Relaxed structures: Pt3S4Se2

The amount of Bi in Pt3S4Se2 was varied, by putting it in place of one Pt atom (next to 3 S and 3 Se) in cells of 36 and 18 atoms. In each cell the atoms and the lattice relaxed.

Bi substituting for Pt (next to 3 S and 3 Se) in Pt3S4Se2 (P-3m1), 8.33% Bi, relaxed in rVV10:
{"group": "P3m1", "cell": {"a": 7.409, "c": 15.602}, "sites": [["Bi", "1a", 0, 0, 0.3132], ["Pt", "1a", 0, 0, 0.6837], ["Pt", "1a", 0, 0, 0.9955], ["Pt", "3d", 0.0003, 0.5002, 0.9945], ["Pt", "3d", 0.5001, 0.0003, 0.6846], ["Pt", "3d", 0.5002, 0.0004, 0.322], ["S", "1b", "1/3", "2/3", 0.2426], ["S", "1b", "1/3", "2/3", 0.9173], ["S", "1c", "2/3", "1/3", 0.0701], ["S", "1c", "2/3", "1/3", 0.7632], ["S", "3d", 0.1666, 0.3332, 0.7624], ["S", "3d", 0.1669, 0.3337, 0.0727], ["S", "3d", 0.3331, 0.1665, 0.9181], ["S", "3d", 0.3722, 0.1861, 0.2323], ["Se", "1b", "1/3", "2/3", 0.5979], ["Se", "1c", "2/3", "1/3", 0.4106], ["Se", "3d", 0.1804, 0.3607, 0.4189], ["Se", "3d", 0.3337, 0.1669, 0.5965]]}

Bi substituting for Pt (next to 3 S and 3 Se) in Pt3S4Se2 (P-3m1), 16.7% Bi, relaxed in rVV10:
18
Lattice="-1.857 3.2164 0 -1.857 -3.2164 0 0 0 31.4257" pbc="T T T"
S -1.857 -1.072 0.742
S -1.857 1.072 3.315
Bi 0 0 5.02
Se -1.857 -1.072 7.085
Se -1.857 1.072 9.767
Pt 0 0 11.14
S -1.857 -1.072 12.348
S -1.857 1.072 14.718
Pt 0 0 15.917
S -1.857 -1.072 17.113
S -1.857 1.072 19.51
Pt 0 0 20.73
Se -1.857 -1.072 22.084
Se -1.857 1.072 24.799
Pt 0 0 26.153
S -1.857 -1.072 27.374
S -1.857 1.072 29.768
Pt 0 0 30.96
